Relaxed structures: C

In pure C, every C atom was replaced by Si, Ge or Sn. Each began in the structure of C, and the atoms and the lattice relaxed within its symmetry.

Si (Fd-3m), relaxed in SCAN (VASP):
{"group": "Fd-3m", "origin": 2, "cell": {"a": 5.427}, "sites": [["Si", "8b", 0.125, 0.125, 0.625]]}

Si (Fd-3m), relaxed in BLYP (SIESTA):
{"group": "Fd-3m", "origin": 2, "cell": {"a": 5.586}, "sites": [["Si", "8b", 0.125, 0.125, 0.625]]}

Ge (Fd-3m), relaxed in SCAN (VASP):
{"group": "Fd-3m", "origin": 2, "cell": {"a": 5.684}, "sites": [["Ge", "8b", 0.125, 0.125, 0.625]]}

Ge (Fd-3m), relaxed in BLYP (SIESTA):
{"group": "Fd-3m", "origin": 2, "cell": {"a": 5.922}, "sites": [["Ge", "8b", 0.125, 0.125, 0.625]]}
